Relaxed structures: SnPtSe4

In a sheet of SnPtSe4, every Sn atom was replaced by Ti, Zr, Hf or W. Each began in the structure of SnPtSe4, and the atoms and the in-plane lattice relaxed within its symmetry.

A sheet of TiPtSe4, unstable to distortion according to a learned potential, relaxed in PBE (GPAW):
6
Lattice="6.1144 0 0 0 3.6555 0 0 0 15.9698" pbc="T T F"
Se 4.062 0 6.456
Se 0.953 1.828 6.508
Pt 0 0 7.985
Ti 3.057 1.828 7.985
Se 2.052 0 9.514
Se 5.162 1.828 9.462

A sheet of HfPtSe4, unstable to distortion according to a learned potential, relaxed in PBE (GPAW):
6
Lattice="6.2473 0 0 0 3.7643 0 0 0 16.0299" pbc="T T F"
Se 4.208 0 6.433
Se 0.884 1.882 6.531
Pt 0 0 8.015
Hf 3.124 1.882 8.015
Se 5.363 1.882 9.499
Se 2.039 0 9.597

A sheet of WPtSe4, unstable to distortion according to a learned potential, relaxed in PBE (GPAW):
6
Lattice="6.547 0 0 0 3.555 0 0 0 16.0013" pbc="T T F"
Se 4.428 0 6.556
Se 1.155 1.778 6.598
Pt 0 0 8.001
W 3.274 1.778 8.001
Se 2.119 0 9.446
Se 5.392 1.778 9.403

A sheet of TiPtSe4, held on the lattice of SnPtSe4, relaxed in PBE (GPAW):
6
Lattice="6.5808 0 0 0 3.8112 0 0 0 15.9873" pbc="T T F"
Se 4.422 0 6.581
Se 1.04 1.906 6.638
Pt 0 0 7.994
Ti 3.29 1.906 7.994
Se 5.541 1.906 9.349
Se 2.159 0 9.406
